Relaxed structures: Ga

A uniaxial stress strained pure Ga along [010]. Positive strain is tensile. The atoms and the rest of the lattice relaxed, so that the only stress is the imposed one.

Ga (Cmce), +0.8% uniaxial strain along [010], relaxed in PBEsol (GPAW):
{"group": "Cmce", "cell": {"a": 4.489, "b": 7.707, "c": 4.506}, "sites": [["Ga", "8f", 0, 0.1555, 0.9194]]}

Ga (Cmce), +1.6% uniaxial strain along [010], relaxed in PBEsol (GPAW):
{"group": "Cmce", "cell": {"a": 4.479, "b": 7.769, "c": 4.502}, "sites": [["Ga", "8f", 0, 0.1552, 0.0792]]}

Ga (Cmce), +2.4% uniaxial strain along [010], relaxed in PBEsol (GPAW):
{"group": "Cmce", "cell": {"a": 4.467, "b": 7.83, "c": 4.501}, "sites": [["Ga", "8f", 0, 0.1549, 0.9222]]}

Ga (Cmce), +2.4% uniaxial strain along [010], other dimensions held, relaxed in PBEsol (GPAW):
{"group": "Cmce", "cell": {"a": 4.497, "b": 7.83, "c": 4.512}, "sites": [["Ga", "8f", 0, 0.1551, 0.9215]]}
